Computed properties of HfV2PtSi4 (Pm)

This crystal was derived from HfTi2PtSi4 (Pm; itself made from TiSi by substitution) by replacing Ti by V.

Method
The geometry is from r2SCAN (VASP, 500 eV cutoff) under symmetry constraints. Single-point runs followed with PBEsol (GPAW). Values from PBE (Quantum ESPRESSO) follow a separate relaxation.

Computing times, on virtual CPUs of a shared server
Method | k-points | One run
r2SCAN (VASP) | 7×10×6 | not given
r2SCAN (GPAW) | 7×10×6 | 4.3 min on 8 CPUs
PBE (Quantum ESPRESSO) | 7×10×6 | not given
PBEsol (GPAW) | 7×10×6 | 3.5 min on 4 CPUs
One run is the wall time to compute the 8-atom cell from scratch, at fixed geometry with those k-points, plus any analysis of its bands, orbitals and charges, which differs between methods.

A machine-learned potential finds that this structure, once disturbed, distorts and gains at least 10 meV per atom. The density of states is a broadened average over interpolated bands, and can be 20% or more from the value at the Fermi level itself.

Structure
The crystal is monoclinic (Pm). Its primitive cell in POSCAR format:
HfV2PtSi4
1.0
0 0.3898 5.0068
3.7767 0 0
0 6.2257 0.3408
Si V Hf Pt
4 2 1 1
Direct
0.7739 0.5 0.5351
0.1037 0 0.4925
0.425 0 0.9155
0.6743 0.5 0.0031
0.3154 0.5 0.6741
0.6013 0 0.2949
0.1537 0.5 0.1864
0.9527 0 0.8985

Properties
Method | Formation energy (eV/atom) | Volume per atom (Å³) | Density of states at E_F (states/eV per atom)
r2SCAN | −0.395 | 14.65 | 0.57
PBE | −0.389 | 14.90 | 0.64
PBEsol | n/a | n/a | 0.63

It has no band gap in r2SCAN, and the states at the Fermi level are mainly V d. The machine-learned potential SevenNet-0 has no result, as it relaxes the crystal to another structure.